Relaxed structures: N2S3O2

In N2S3O2, every S atom was replaced by Se or Te. Each began in the structure of N2S3O2, and the atoms and the lattice relaxed within its symmetry.

N2Se3O2 (C2/c), relaxed in rVV10 (doubtful):
{"group": "C2/c", "cell": {"a": 16.149, "b": 4.442, "c": 7.169, "beta": 101.38}, "sites": [["N", "8f", 0.0726, 0.0579, 0.1965], ["O", "8f", 0.1871, 0.4871, 0.0914], ["Se", "4e", 0, 0.3482, 0.25], ["Se", "8f", 0.1658, 0.1168, 0.1129]]}

N2Se3O2 (C2/c), relaxed in r2SCAN+D3(BJ):
{"group": "C2/c", "cell": {"a": 16.146, "b": 4.482, "c": 7.112, "beta": 100.23}, "sites": [["N", "8f", 0.0721, 0.0608, 0.1956], ["O", "8f", 0.1826, 0.4854, 0.0932], ["Se", "4e", 0, 0.3388, 0.25], ["Se", "8f", 0.1642, 0.1259, 0.1157]]}

N2Se3O2 (C2/c), relaxed in HSE06+D3(BJ):
{"group": "C2/c", "cell": {"a": 15.845, "b": 4.452, "c": 7.249, "beta": 100.51}, "sites": [["N", "8f", 0.0717, 0.0593, 0.1921], ["O", "8f", 0.1873, 0.4704, 0.1002], ["Se", "4e", 0, 0.3386, 0.25], ["Se", "8f", 0.1647, 0.1126, 0.114]]}

N2Te3O2 (C2/c), unstable to distortion according to a learned potential, relaxed in rVV10 (doubtful):
{"group": "C2/c", "cell": {"a": 19.458, "b": 3.838, "c": 6.957, "beta": 92.2}, "sites": [["N", "8f", 0.0688, 0.0434, 0.8324], ["O", "8f", 0.1815, 0.4886, 0.2288], ["Te", "4e", 0, 0.3315, 0.25], ["Te", "8f", 0.1683, 0.0009, 0.35]]}

N2Te3O2 (C2/c), unstable to distortion according to a learned potential, relaxed in r2SCAN+D3(BJ):
{"group": "C2/c", "cell": {"a": 19.607, "b": 3.869, "c": 6.571, "beta": 98.3}, "sites": [["N", "8f", 0.0705, 0.0361, 0.7996], ["O", "8f", 0.1777, 0.4984, 0.7337], ["Te", "4e", 0, 0.3279, 0.25], ["Te", "8f", 0.1685, 0.0061, 0.3319]]}

N2Te3O2 (C2/c), unstable to distortion according to a learned potential, relaxed in HSE06+D3(BJ):
{"group": "C2/c", "cell": {"a": 19.305, "b": 3.8, "c": 6.446, "beta": 97.27}, "sites": [["N", "8f", 0.0702, 0.0268, 0.819], ["O", "8f", 0.1774, 0.4964, 0.7343], ["Te", "4e", 0, 0.3411, 0.25], ["Te", "8f", 0.1685, 0.0098, 0.344]]}
